Orthorhombic MnWCr4 from first principles

MnWCr4 was modelled from WCr2 (Fd-3m) by making a 2 + 2 superlattice of W and Mo (001) planes, then replacing Mo by Mn.

Structure relaxed by PBEsol in the program VASP. Also run on that structure: r2SCAN (VASP) and TM (VASP). Relaxed separately: the machine-learned potential PET-OMat-S.

Computing times, on virtual CPUs of a shared AMD EPYC server
Method | k-points | One run
PBEsol (VASP) | 7×7×5 | 3.4 min on 16 CPUs
r2SCAN (VASP) | 7×7×5 | 17 min on 8 CPUs
TM (VASP) | 7×7×5 | 8.3 min on 8 CPUs
PET-OMat-S | n/a | under 1 s on 1 CPU
One run is the wall time to compute the 12-atom cell from scratch, at fixed geometry with those k-points, plus any analysis of its bands, orbitals and charges, which differs between methods.

The formation energy's elemental references include antiferromagnetic fcc Mn. TM is Tao and Mo's meta-GGA, which comes from an expansion of the density matrix. The density of states is a broadened average over interpolated bands, and can be 20% or more from the value at the Fermi level itself. The spins were started parallel, and another order may lie lower.

{"space_group": "Pmma (No. 51)", "abc_angstrom": [4.724, 4.678, 6.634], "angles": [90, 90, 90], "sites": [["Cr", "4k", 0.25, 0.2474, 0.2554], ["Cr", "2d", 0, 0.5, 0.5], ["Cr", "2a", 0, 0, 0], ["Mn", "2e", 0.25, 0, 0.6211], ["W", "2f", 0.75, 0.5, 0.1305]]}

At 0 K, PET-OMat-S finds no imaginary vibration in a supercell of 48 atoms. In PBEsol it is unstable against its elements.

Formation energy (eV/atom): PBEsol gives 0.132, PET-OMat-S gives 0.116
Spin moment per atom (μB): PBEsol gives 0.45, r2SCAN gives 0.55, TM gives 0.50
Volume per atom (Å³): PBEsol gives 12.22, PET-OMat-S gives 12.70
Bulk modulus (GPa): PET-OMat-S gives 201
Density of states within 0.4 eV of E_F (states/eV per atom): PBEsol gives 1.07, r2SCAN gives 0.78, TM gives 0.95

It has no band gap in PBEsol, and the states at the Fermi level are mainly Cr d and Mn d.